Trigonal HSbTe3 from first principles

This crystal was modelled from HAsS3 (R-3; itself made from LiAsO3 by substitution) by replacing S by Te, then replacing As by Sb.

Method
PBEsol: plane-wave DFT (VASP), gave the structure
PET-OMat-S: machine-learned potential, relaxed for itself

Computing times, on virtual CPUs of a shared server
Method | k-points | One run
PBEsol (VASP) | 6×6×6 | 3.5 min on 1 CPU
r2SCAN (VASP) | 6×6×6 | 6.2 min on 2 CPUs
PET-OMat-S | n/a | under 1 s on 1 CPU
One run is the wall time to compute the 10-atom cell from scratch, at fixed geometry with those k-points, plus any analysis of its bands, orbitals and charges, which differs between methods.

A machine-learned potential finds that this structure, once disturbed, distorts and gains at least 130 meV per atom. The density of states is a broadened average over interpolated bands, and can be 20% or more from the value at the Fermi level itself.

Properties
Property | Method and value
Formation energy (eV/atom) | PBEsol gives 0.194, PET-OMat-S gives 0.214
Volume per atom (Å³) | PBEsol gives 25.03, PET-OMat-S gives 26.30
Density of states at E_F (states/eV per atom) | PBEsol gives 0.48

It has no band gap in PBEsol, and the states at the Fermi level are mainly Te p.

Stability
At 0 K, PET-OMat-S finds it unstable, with imaginary vibration at the zone centre (down to 811i cm⁻¹). In PBEsol it is unstable against its elements.

Structure
The crystal is trigonal (R-3). Its primitive cell in JSON:
{"lattice_angstrom": [[3.6592, 2.1126, 5.3962], [-3.6592, 2.1126, 5.3962], [0.0, -4.2253, 5.3962]], "species": ["H", "H", "Te", "Te", "Te", "Te", "Te", "Te", "Sb", "Sb"], "fractional": [[0.0839, 0.0839, 0.0839], [0.9161, 0.9161, 0.9161], [0.6014, 0.2043, 0.8839], [0.2043, 0.8839, 0.6014], [0.1161, 0.3986, 0.7957], [0.3986, 0.7957, 0.1161], [0.7957, 0.1161, 0.3986], [0.8839, 0.6014, 0.2043], [0.3305, 0.3305, 0.3305], [0.6695, 0.6695, 0.6695]]}